Relaxed structures: LaYAl2O6

In LaYAl2O6, every Y atom was replaced by Sc, Ti or Bi. Each began in the structure of LaYAl2O6, and the atoms and the lattice relaxed within its symmetry.

LaTiAl2O6 (I-42m), held on the lattice of LaYAl2O6, spin-polarized, relaxed in PBE (VASP):
{"group": "I-42m", "cell": {"a": 5.317, "c": 7.601}, "sites": [["Al", "4d", 0, 0.5, 0.25], ["La", "2a", 0, 0, 0], ["O", "4c", 0, 0.5, 0], ["O", "8i", 0.1785, 0.1785, 0.7222], ["Ti", "2b", 0, 0, 0.5]]}
